Crystal record: Pb4SSe2Te (I-42m)

Pb4SSe2Te was modelled from Hg4SSe2Te (I-42m) by replacing Hg by Pb.

Structure relaxed by r2SCAN in the program VASP. Also run on that structure: the hybrid HSE06 (VASP). Relaxed separately: PBEsol (GPAW) and the machine-learned potential PET-MAD-S 1.6.

Computing times, on virtual CPUs of a shared AMD EPYC server
Method | k-points | One run
r2SCAN (VASP) | 8×8×8 | not given
r2SCAN (GPAW) | 8×8×8 | 15 min on 8 CPUs
PBEsol (GPAW) | 8×8×8 | 4.2 min on 8 CPUs
rSCAN (VASP) | 8×8×8 | not given
TM (VASP) | 8×8×8 | not given
HSE06 (VASP) | 4×4×4 | not given
HSE12s (VASP) | 3×3×3 | not given
PET-MAD-S 1.6 | n/a | under 1 s on 1 CPU
One run is the wall time to compute the 8-atom cell from scratch, at fixed geometry with those k-points, plus any analysis of its bands, orbitals and charges, which differs between methods. Semilocal runs correct the energies, forces and stresses of HSE12s (VASP) for a coarse k-mesh, and a single run's time leaves them out.

A machine-learned potential finds that this structure, once disturbed, distorts and gains at least 140 meV per atom. Spin-orbit coupling is left out of the properties listed below, though the crystal holds Pb and Te. The formation energy's elemental references include the S8 molecule.

Tetragonal, I-42m (No. 121), with a = 6.879 Å, c = 13.795 Å
S 2b (0, 0, 1/2)
Se 4d (0, 1/2, 1/4)
Te 2a (0, 0, 0)
Pb 8i (0.269, 0.269, 0.1278)

Method | Band gap (eV) | Formation energy (eV/atom) | Volume per atom (Å³) | Harmonic-mean electron mass (m_e)
r2SCAN | 0.73 | −0.391 | 40.80 | 0.456
HSE06 | 1.02 | n/a | n/a | n/a
PBEsol | 0.40 | −0.226 | 39.46 | n/a
PET-MAD-S 1.6 | n/a | −0.399 | 40.39 | n/a

In r2SCAN the gap is indirect; the valence edge is mainly Se p and Pb s; the conduction edge is mainly Pb p.

At 0 K, PET-MAD-S 1.6 finds it unstable, with imaginary vibration at the zone centre (down to 46i cm⁻¹).